Relaxed structures: BiSb3Te6

Films of BiSb3Te6 with (100) faces were cut to different thicknesses. Each has the bulk's composition, and bare surfaces. Indices refer to the conventional cell of the ordered crystal (Imm2). The in-plane lattice was held at the bulk's, and all atoms relaxed.

The (100) surface of BiSb3Te6 (Imm2), 4.3 Å film, relaxed in r2SCAN:
20
Lattice="6.3725 0 0 0 23.0461 0 0 0 15.1686" pbc="T T F"
Te 3.186 14.752 5.352
Bi 0 14.089 5.801
Te 3.186 8.776 6.528
Sb 0 9.096 6.495
Sb 0 18.364 6.736
Te 0 0.579 6.817
Te 3.186 18.653 6.767
Te 3.186 4.197 7.012
Sb 0 3.374 7.056
Te 3.186 0.306 7.367
Te 0 11.829 7.802
Sb 3.186 14.897 8.113
Te 0 15.72 8.157
Sb 3.186 6.841 8.432
Te 0 7.13 8.402
Te 3.186 12.102 8.352
Te 0 20.3 8.641
Sb 3.186 20.619 8.674
Bi 3.186 2.566 9.367
Te 0 3.229 9.817

The (100) surface of BiSb3Te6 (Imm2), 4.3 Å film, relaxed in PBEsol:
20
Lattice="6.2714 0 0 0 22.9793 0 0 0 15.1686" pbc="T T F"
Te 3.136 14.906 5.431
Bi 0 14.214 5.822
Sb 0 9.055 6.552
Te 3.136 8.848 6.708
Te 3.136 4.067 6.841
Sb 0 18.144 6.823
Te 3.136 18.443 6.813
Te 0 0.539 6.949
Sb 0 3.367 6.983
Te 3.136 0.333 7.445
Te 0 11.823 7.723
Te 3.136 12.029 8.219
Sb 3.136 14.857 8.185
Sb 3.136 6.654 8.346
Te 0 15.556 8.327
Te 0 6.954 8.355
Te 0 20.338 8.461
Sb 3.136 20.545 8.617
Bi 3.136 2.725 9.347
Te 0 3.416 9.738

The (100) surface of BiSb3Te6 (Imm2), 6.5 Å film, relaxed in r2SCAN:
30
Lattice="6.3725 0 0 0 23.0461 0 0 0 17.3371" pbc="T T F"
Te 0 22.79 5.632
Sb 0 9.155 5.865
Bi 0 12.075 5.858
Te 3.186 0.161 6.319
Te 3.186 4.521 6.418
Te 3.186 8.743 6.415
Te 3.186 12.74 6.359
Te 3.186 19.129 6.447
Sb 0 19.708 6.511
Sb 0 4.609 6.666
Bi 3.186 2.469 8.669
Te 0 2.551 8.669
Te 0 6.748 8.669
Sb 3.186 6.823 8.669
Te 0 10.902 8.669
Te 3.186 11.016 8.669
Sb 3.186 17.4 8.669
Te 0 17.49 8.669
Te 0 21.525 8.669
Sb 3.186 21.51 8.669
Sb 0 4.609 10.671
Sb 0 19.708 10.826
Te 3.186 4.521 10.919
Te 3.186 8.743 10.922
Te 3.186 19.129 10.89
Te 3.186 0.161 11.018
Te 3.186 12.74 10.978
Sb 0 9.155 11.472
Bi 0 12.075 11.479
Te 0 22.79 11.705

The (100) surface of BiSb3Te6 (Imm2), 6.5 Å film, relaxed in PBEsol:
30
Lattice="6.2714 0 0 0 22.9793 0 0 0 17.3371" pbc="T T F"
Te 0 0.103 5.75
Bi 0 11.897 5.814
Sb 0 8.981 6.092
Te 3.136 0.346 6.344
Te 3.136 12.434 6.288
Te 3.136 4.492 6.361
Te 3.136 8.577 6.474
Te 3.136 19.331 6.457
Sb 0 19.85 6.538
Sb 0 4.399 6.639
Te 0 2.349 8.669
Bi 3.136 2.443 8.669
Te 0 6.487 8.669
Sb 3.136 6.537 8.669
Te 0 10.694 8.669
Te 3.136 10.742 8.669
Sb 3.136 17.597 8.669
Te 0 17.757 8.669
Sb 3.136 21.586 8.669
Te 0 21.718 8.669
Sb 0 4.399 10.699
Sb 0 19.85 10.799
Te 3.136 8.577 10.863
Te 3.136 19.331 10.88
Te 3.136 0.346 10.993
Te 3.136 4.492 10.976
Te 3.136 12.434 11.049
Sb 0 8.981 11.246
Bi 0 11.897 11.524
Te 0 0.103 11.587
